Hf3Al (Pm-3n)

Hf3Al was derived from V3Al (Pm-3n) by replacing V by Hf.

r2SCAN: meta-GGA DFT (our DFT code), gave the structure
HSE06: hybrid DFT (our DFT code), relaxed for itself
PBEsol: plane-wave DFT (our DFT code), relaxed for itself
PET-MAD-S 1.6: machine-learned potential, relaxed for itself

Computing times, on virtual CPUs of a shared AMD EPYC server
Method | k-points | One run
r2SCAN (our DFT code) | 7×7×7 | 34 s on 1 CPU
r2SCAN (VASP) | 7×7×7 | not given
PBEsol (our DFT code) | 7×7×7 | 21 s on 1 CPU
rMGGAC (VASP) | 7×7×7 | not given
r2SCAN+SOC (our DFT code) | 7×7×7 | 50 s on 2 CPUs
HSE06 (our DFT code) | 6×6×6 | 43 s on 8 CPUs
HISS (our DFT code) | 6×6×6 | 46 s on 8 CPUs
PET-MAD-S 1.6 | n/a | under 1 s on 1 CPU
One run is the wall time to compute the 8-atom cell from scratch, at fixed geometry with those k-points, plus any analysis of its bands, orbitals and charges, which differs between methods.

HSE06 tends to make a metal's bands too wide and its moments too large, so a GGA is often nearer to measurement. The density of states is a broadened average over interpolated bands, and can be 20% or more from the value at the Fermi level itself. A review of the runs doubts the density of states from HSE06 (our DFT code) and HISS (our DFT code), as the average over energy may be far from the value at the Fermi level itself, and can even change the other way. A review of the runs doubts the density of states from HSE06 (our DFT code) and HISS (our DFT code), as the k-mesh, or the interpolation on it, may be too coarse.

The crystal is cubic (Pm-3n). Its primitive cell in POSCAR format:
Hf3Al
1.0
5.472 0 0
0 5.472 0
0 0 5.472
Al Hf
2 6
Direct
0 0 0
0.5 0.5 0.5
0.25 0 0.5
0.75 0 0.5
0.5 0.75 0
0.5 0.25 0
0 0.5 0.75
0 0.5 0.25

Property | r2SCAN | HSE06 | PBEsol | PET-MAD-S 1.6
Formation energy (eV/atom) | −0.158 | −0.108 | −0.157 | −0.169
Volume per atom (Å³) | 20.48 | 20.84 | 19.94 | 20.56
Bulk modulus (GPa) | n/a | 107 | 115 | 101
Density of states at E_F (states/eV per atom) | 0.91 | 0.82 | 0.97 | n/a
Shear modulus (GPa) | n/a | 59 | 60 | 47
Debye temperature from elasticity (K) | n/a | 276 | 277 | 248
Highest phonon at Γ (cm⁻¹) | n/a | n/a | 251 | 232

It has no band gap in r2SCAN, and the states at the Fermi level are mainly Hf d. It has none in HSE06 or HISS either.

At 0 K, PBEsol finds no imaginary vibration at the zone centre.